Relaxed structures: NbWTe4

In NbWTe4, one Te atom in 16 (next to 3 Nb) was replaced by As, I or Bi. All runs used one cell of 24 atoms, in which the atoms and the lattice relaxed.

As substituting for Te (next to 3 Nb) in NbWTe4 (P-6m2), 1 in 16, relaxed in rev-vdW-DF2 (VASP):
{"group": "P3m1", "cell": {"a": 7.175, "c": 13.872}, "sites": [["As", "1a", 0, 0, 0.1198], ["Nb", "1b", "1/3", "2/3", 0.0029], ["Nb", "3d", 0.3218, 0.1609, 0.0042], ["Te", "1a", 0, 0, 0.8627], ["Te", "1b", "1/3", "2/3", 0.3692], ["Te", "1b", "1/3", "2/3", 0.6285], ["Te", "3d", 0.0001, 0.5001, 0.1368], ["Te", "3d", 0.3317, 0.1658, 0.3688], ["Te", "3d", 0.3342, 0.1671, 0.6288], ["Te", "3d", 0.5003, 0.0007, 0.8685], ["W", "1a", 0, 0, 0.4996], ["W", "3d", 0.5003, 0.0006, 0.4986]]}

I substituting for Te (next to 3 Nb) in NbWTe4 (P-6m2), 1 in 16, relaxed in rev-vdW-DF2 (VASP):
{"group": "P3m1", "cell": {"a": 7.198, "c": 14.026}, "sites": [["I", "1a", 0, 0, 0.1258], ["Nb", "1b", "1/3", "2/3", 0.9974], ["Nb", "3d", 0.3567, 0.1784, 0.9978], ["Te", "1a", 0, 0, 0.8735], ["Te", "1b", "1/3", "2/3", 0.3737], ["Te", "1b", "1/3", "2/3", 0.6294], ["Te", "3d", 0.001, 0.5005, 0.8629], ["Te", "3d", 0.0018, 0.5009, 0.1339], ["Te", "3d", 0.333, 0.1665, 0.6299], ["Te", "3d", 0.3333, 0.1666, 0.3734], ["W", "1a", 0, 0, 0.5018], ["W", "3d", 0.5003, 0.0005, 0.5017]]}

Bi substituting for Te (next to 3 Nb) in NbWTe4 (P-6m2), 1 in 16, relaxed in rev-vdW-DF2 (VASP):
{"group": "P3m1", "cell": {"a": 7.117, "c": 14.24}, "sites": [["Bi", "1a", 0, 0, 0.1536], ["Nb", "1b", "1/3", "2/3", 0.9979], ["Nb", "3d", 0.3186, 0.1593, 0.9936], ["Te", "1a", 0, 0, 0.8572], ["Te", "1b", "1/3", "2/3", 0.3738], ["Te", "1b", "1/3", "2/3", 0.6303], ["Te", "3d", 0.0008, 0.5004, 0.1291], ["Te", "3d", 0.3335, 0.1668, 0.6294], ["Te", "3d", 0.3343, 0.1671, 0.3752], ["Te", "3d", 0.5015, 0.003, 0.8652], ["W", "1a", 0, 0, 0.5022], ["W", "3d", 0.0016, 0.5008, 0.5025]]}
